Relaxed structures: ScInGa2O6

In ScInGa2O6, every Sc atom was replaced by Al or Bi. Each began in the structure of ScInGa2O6, and the atoms and the lattice relaxed within its symmetry.

BiInGa2O6 (R3), relaxed in PBEsol (Quantum ESPRESSO):
{"group": "R3", "cell": {"a": 5.391, "c": 13.742}, "sites": [["Bi", "3a", 0, 0, 0.875], ["Ga", "3a", 0, 0, 0.1456], ["Ga", "3a", 0, 0, 0.6455], ["In", "3a", 0, 0, 0.3641], ["O", "9b", 0.0147, 0.3916, 0.4114], ["O", "9b", 0.0167, 0.587, 0.9118]]}
